Crystal record: NiSeTe (P213)

NiSeTe was built from NiSeS (P213) by replacing S by Te.

The geometry is from r2SCAN (VASP, 520 eV cutoff) under symmetry constraints. Values from PBEsol (VASP), the machine-learned potential PET-OMat-S and LDA (GPAW) follow a separate relaxation.

Computing times, on virtual CPUs of a shared Intel Xeon server
Method | k-points | One run
r2SCAN (VASP) | 5×5×5 | not given
PBEsol (VASP) | 5×5×5 | not given
LDA (GPAW) | 5×5×5 | 3.1 min on 2 CPUs
SCAN (GPAW) | 5×5×5 | 8.7 min on 6 CPUs
HSE06 (VASP) | 3×3×3 | not given
PET-OMat-S | n/a | under 1 s on 1 CPU
PBEsol+DMFT (w2dynamics) | 6×6×6 | not given
One run is the wall time to compute the 12-atom cell from scratch, at fixed geometry with those k-points, plus any analysis of its bands, orbitals and charges, which differs between methods. DMFT's k-points and times are for primitive cells, which can have fewer atoms, and one run covers its bands and all the iterations of its loop.

The properties listed below are for a state with no moment on Ni. Optical values are for the mean permittivity over polarisations, from direct transitions, broadened by 0.1 eV or more, and lack excitons, local fields and phonons. They have a k-mesh of their own (10×10×10), which can leave them a few per cent off. Free electrons have Gaussian fillings of 0.2 eV here, and an assumed damping of 0.1 eV. In tests on known metals, the reflectance of orange or red light was typically 5 points off, but up to 30 in coloured ones such as copper and gold. In tests on known crystals, the index and extinction at 193 nm were typically 0.1 off, and at times 0.6.

data_NiSeTe
_symmetry_space_group_name_H-M 'P213'
_symmetry_Int_Tables_number 198
_cell_length_a 6.159
_cell_length_b 6.159
_cell_length_c 6.159
_cell_angle_alpha 90
_cell_angle_beta 90
_cell_angle_gamma 90
loop_
_atom_site_label
_atom_site_fract_x
_atom_site_fract_y
_atom_site_fract_z
Te1 0.1303 0.8697 0.3697
Ni1 0.0086 0.4914 0.5086
Se1 0.3755 0.3755 0.3755

Ni has 3 Se at 2.51 and 3 Te at 2.59 Å.

Property | r2SCAN | PBEsol | PET-OMat-S | LDA
Formation energy (eV/atom) | −0.211 | −0.274 | −0.205 | −0.292
Volume per atom (Å³) | 19.47 | 18.66 | 19.60 | 18.08
Reflectance at 589 nm (%) | 58.8 | 65.0 | n/a | n/a
Refractive index at 589 nm | 2.72 | 2.79 | n/a | n/a
Extinction coefficient at 193 nm | 1.54 | 1.69 | n/a | n/a
Bulk modulus (GPa) | n/a | 101 | 78 | n/a
Shear modulus (GPa) | n/a | 45 | 34 | n/a
Debye temperature from elasticity (K) | n/a | 300 | 265 | n/a
Highest TO phonon at Γ (cm⁻¹) | n/a | 204 | 184 | n/a

It has no band gap in r2SCAN. Dynamical mean-field theory (PBEsol+DMFT in w2dynamics; U = 8.9 eV and J = 0.93 eV on Ni d; a static U of 3 eV on Se p and 2 eV on Te p) describes the paramagnet at 600 K. Such results depend on U and J, and some true Mott insulators stay metals. The paramagnet is a Fermi liquid. It has a mass enhancement of 1.2 and no large unscreened d moment.

At 0 K, PBEsol finds no imaginary vibration at the zone centre.